Relaxed structures: MgLaScIn

In MgLaScIn, every La atom was replaced by Ca, Y or Lu. Each began in the structure of MgLaScIn, and the atoms and the lattice relaxed within its symmetry.

MgLaScIn (F-43m), relaxed in SG4 (VASP):
{"group": "F-43m", "cell": {"a": 7.438}, "sites": [["In", "4d", 0.25, 0.25, 0.75], ["La", "4a", 0, 0, 0], ["Mg", "4c", 0.25, 0.25, 0.25], ["Sc", "4b", 0, 0, 0.5]]}

MgLaScIn (F-43m), relaxed in AM05 (VASP):
{"group": "F-43m", "cell": {"a": 7.443}, "sites": [["In", "4d", 0.25, 0.25, 0.75], ["La", "4a", 0, 0, 0], ["Mg", "4c", 0.25, 0.25, 0.25], ["Sc", "4b", 0, 0, 0.5]]}

MgLaScIn (F-43m), relaxed in r2SCAN+rVV10 (VASP):
{"group": "F-43m", "cell": {"a": 7.498}, "sites": [["In", "4d", 0.25, 0.25, 0.75], ["La", "4a", 0, 0, 0], ["Mg", "4c", 0.25, 0.25, 0.25], ["Sc", "4b", 0, 0, 0.5]]}

MgLaScIn (F-43m), relaxed in HSE06 (our DFT code):
{"group": "F-43m", "cell": {"a": 7.515}, "sites": [["In", "4d", 0.25, 0.25, 0.75], ["La", "4a", 0, 0, 0], ["Mg", "4c", 0.25, 0.25, 0.25], ["Sc", "4b", 0, 0, 0.5]]}

MgLaScIn (F-43m), relaxed in rev-vdW-DF2 (CP2K):
{"group": "F-43m", "cell": {"a": 7.536}, "sites": [["In", "4d", 0.25, 0.25, 0.75], ["La", "4a", 0, 0, 0], ["Mg", "4c", 0.25, 0.25, 0.25], ["Sc", "4b", 0, 0, 0.5]]}

MgCaScIn (F-43m), relaxed in SG4 (VASP):
{"group": "F-43m", "cell": {"a": 7.34}, "sites": [["Ca", "4a", 0, 0, 0], ["In", "4d", 0.25, 0.25, 0.75], ["Mg", "4c", 0.25, 0.25, 0.25], ["Sc", "4b", 0, 0, 0.5]]}

MgCaScIn (F-43m), relaxed in AM05 (VASP):
{"group": "F-43m", "cell": {"a": 7.339}, "sites": [["Ca", "4a", 0, 0, 0], ["In", "4d", 0.25, 0.25, 0.75], ["Mg", "4c", 0.25, 0.25, 0.25], ["Sc", "4b", 0, 0, 0.5]]}

MgCaScIn (F-43m), relaxed in rev-vdW-DF2 (CP2K):
{"group": "F-43m", "cell": {"a": 7.403}, "sites": [["Ca", "4a", 0, 0, 0], ["In", "4d", 0.25, 0.25, 0.75], ["Mg", "4c", 0.25, 0.25, 0.25], ["Sc", "4b", 0, 0, 0.5]]}

MgYScIn (F-43m), relaxed in PBEsol (our DFT code):
{"group": "F-43m", "cell": {"a": 7.231}, "sites": [["In", "4d", 0.25, 0.25, 0.75], ["Mg", "4c", 0.25, 0.25, 0.25], ["Sc", "4b", 0, 0, 0.5], ["Y", "4a", 0, 0, 0]]}

MgYScIn (F-43m), relaxed in SG4 (VASP):
{"group": "F-43m", "cell": {"a": 7.245}, "sites": [["In", "4d", 0.25, 0.25, 0.75], ["Mg", "4c", 0.25, 0.25, 0.25], ["Sc", "4b", 0, 0, 0.5], ["Y", "4a", 0, 0, 0]]}

MgYScIn (F-43m), relaxed in AM05 (VASP):
{"group": "F-43m", "cell": {"a": 7.243}, "sites": [["In", "4d", 0.25, 0.25, 0.75], ["Mg", "4c", 0.25, 0.25, 0.25], ["Sc", "4b", 0, 0, 0.5], ["Y", "4a", 0, 0, 0]]}

MgYScIn (F-43m), relaxed in r2SCAN+rVV10 (VASP):
{"group": "F-43m", "cell": {"a": 7.29}, "sites": [["In", "4d", 0.25, 0.25, 0.75], ["Mg", "4c", 0.25, 0.25, 0.25], ["Sc", "4b", 0, 0, 0.5], ["Y", "4a", 0, 0, 0]]}

MgYScIn (F-43m), relaxed in HSE06 (our DFT code):
{"group": "F-43m", "cell": {"a": 7.306}, "sites": [["In", "4d", 0.25, 0.25, 0.75], ["Mg", "4c", 0.25, 0.25, 0.25], ["Sc", "4b", 0, 0, 0.5], ["Y", "4a", 0, 0, 0]]}

MgYScIn (F-43m), relaxed in rev-vdW-DF2 (CP2K):
{"group": "F-43m", "cell": {"a": 7.308}, "sites": [["In", "4d", 0.25, 0.25, 0.75], ["Mg", "4c", 0.25, 0.25, 0.25], ["Sc", "4b", 0, 0, 0.5], ["Y", "4a", 0, 0, 0]]}

MgLuScIn (F-43m), relaxed in PBEsol (our DFT code):
{"group": "F-43m", "cell": {"a": 7.145}, "sites": [["In", "4d", 0.25, 0.25, 0.75], ["Lu", "4a", 0, 0, 0], ["Mg", "4c", 0.25, 0.25, 0.25], ["Sc", "4b", 0, 0, 0.5]]}

MgLuScIn (F-43m), relaxed in SG4 (VASP):
{"group": "F-43m", "cell": {"a": 7.166}, "sites": [["In", "4d", 0.25, 0.25, 0.75], ["Lu", "4a", 0, 0, 0], ["Mg", "4c", 0.25, 0.25, 0.25], ["Sc", "4b", 0, 0, 0.5]]}

MgLuScIn (F-43m), relaxed in AM05 (VASP):
{"group": "F-43m", "cell": {"a": 7.16}, "sites": [["In", "4d", 0.25, 0.25, 0.75], ["Lu", "4a", 0, 0, 0], ["Mg", "4c", 0.25, 0.25, 0.25], ["Sc", "4b", 0, 0, 0.5]]}

MgLuScIn (F-43m), relaxed in r2SCAN+rVV10 (VASP):
{"group": "F-43m", "cell": {"a": 7.198}, "sites": [["In", "4d", 0.25, 0.25, 0.75], ["Lu", "4a", 0, 0, 0], ["Mg", "4c", 0.25, 0.25, 0.25], ["Sc", "4b", 0, 0, 0.5]]}

MgLuScIn (F-43m), relaxed in HSE06 (our DFT code):
{"group": "F-43m", "cell": {"a": 7.235}, "sites": [["In", "4d", 0.25, 0.25, 0.75], ["Lu", "4a", 0, 0, 0], ["Mg", "4c", 0.25, 0.25, 0.25], ["Sc", "4b", 0, 0, 0.5]]}

MgLuScIn (F-43m), relaxed in rev-vdW-DF2 (CP2K):
{"group": "F-43m", "cell": {"a": 7.206}, "sites": [["In", "4d", 0.25, 0.25, 0.75], ["Lu", "4a", 0, 0, 0], ["Mg", "4c", 0.25, 0.25, 0.25], ["Sc", "4b", 0, 0, 0.5]]}

MgLuScIn (F-43m), held on the lattice of MgLaScIn, relaxed in r2SCAN (our DFT code):
{"group": "F-43m", "cell": {"a": 7.525}, "sites": [["In", "4d", 0.25, 0.25, 0.75], ["Lu", "4a", 0, 0, 0], ["Mg", "4c", 0.25, 0.25, 0.25], ["Sc", "4b", 0, 0, 0.5]]}

MgLuScIn (F-43m), held on the lattice of MgLaScIn, relaxed in PBEsol (our DFT code):
{"group": "F-43m", "cell": {"a": 7.43}, "sites": [["In", "4d", 0.25, 0.25, 0.75], ["Lu", "4a", 0, 0, 0], ["Mg", "4c", 0.25, 0.25, 0.25], ["Sc", "4b", 0, 0, 0.5]]}

MgLuScIn (F-43m), held on the lattice of MgLaScIn, relaxed in SG4 (VASP):
{"group": "F-43m", "cell": {"a": 7.439}, "sites": [["In", "4d", 0.25, 0.25, 0.75], ["Lu", "4a", 0, 0, 0], ["Mg", "4c", 0.25, 0.25, 0.25], ["Sc", "4b", 0, 0, 0.5]]}

MgLuScIn (F-43m), held on the lattice of MgLaScIn, relaxed in AM05 (VASP):
{"group": "F-43m", "cell": {"a": 7.443}, "sites": [["In", "4d", 0.25, 0.25, 0.75], ["Lu", "4a", 0, 0, 0], ["Mg", "4c", 0.25, 0.25, 0.25], ["Sc", "4b", 0, 0, 0.5]]}

MgLuScIn (F-43m), held on the lattice of MgLaScIn, relaxed in r2SCAN+rVV10 (VASP):
{"group": "F-43m", "cell": {"a": 7.498}, "sites": [["In", "4d", 0.25, 0.25, 0.75], ["Lu", "4a", 0, 0, 0], ["Mg", "4c", 0.25, 0.25, 0.25], ["Sc", "4b", 0, 0, 0.5]]}

MgLuScIn (F-43m), held on the lattice of MgLaScIn, relaxed in HSE06 (our DFT code):
{"group": "F-43m", "cell": {"a": 7.515}, "sites": [["In", "4d", 0.25, 0.25, 0.75], ["Lu", "4a", 0, 0, 0], ["Mg", "4c", 0.25, 0.25, 0.25], ["Sc", "4b", 0, 0, 0.5]]}

MgLuScIn (F-43m), held on the lattice of MgLaScIn, relaxed in rev-vdW-DF2 (CP2K):
{"group": "F-43m", "cell": {"a": 7.536}, "sites": [["In", "4d", 0.25, 0.25, 0.75], ["Lu", "4a", 0, 0, 0], ["Mg", "4c", 0.25, 0.25, 0.25], ["Sc", "4b", 0, 0, 0.5]]}
